Relaxed structures: Ti2Ga

In Ti2Ga, every Ga atom was replaced by Si or Pb. Each began in the structure of Ti2Ga, and the atoms and the lattice relaxed within its symmetry.

Ti2Si (Cmcm), relaxed in r2SCAN (VASP):
{"group": "Cmcm", "cell": {"a": 3.384, "b": 13.273, "c": 4.096}, "sites": [["Si", "4c", 0, 0.3944, 0.75], ["Ti", "4c", 0, 0.0718, 0.75], ["Ti", "4c", 0, 0.2605, 0.25]]}

Ti2Si (Cmcm), relaxed in PBEsol (VASP):
{"group": "Cmcm", "cell": {"a": 3.334, "b": 13.157, "c": 4.086}, "sites": [["Si", "4c", 0, 0.3948, 0.75], ["Ti", "4c", 0, 0.0711, 0.75], ["Ti", "4c", 0, 0.2611, 0.25]]}

Ti2Pb (Cmcm), relaxed in PBEsol (VASP):
{"group": "Cmcm", "cell": {"a": 3.556, "b": 13.793, "c": 4.533}, "sites": [["Pb", "4c", 0, 0.4008, 0.75], ["Ti", "4c", 0, 0.0777, 0.75], ["Ti", "4c", 0, 0.2624, 0.25]]}

Ti2Si (Cmcm), held on the lattice of Ti2Ga, relaxed in r2SCAN (VASP):
{"group": "Cmcm", "cell": {"a": 3.034, "b": 13.972, "c": 4.561}, "sites": [["Si", "4c", 0, 0.3914, 0.75], ["Ti", "4c", 0, 0.0658, 0.75], ["Ti", "4c", 0, 0.2658, 0.25]]}

Ti2Si (Cmcm), held on the lattice of Ti2Ga, relaxed in PBEsol (VASP):
{"group": "Cmcm", "cell": {"a": 2.988, "b": 13.897, "c": 4.528}, "sites": [["Si", "4c", 0, 0.3915, 0.75], ["Ti", "4c", 0, 0.0652, 0.75], ["Ti", "4c", 0, 0.2663, 0.25]]}
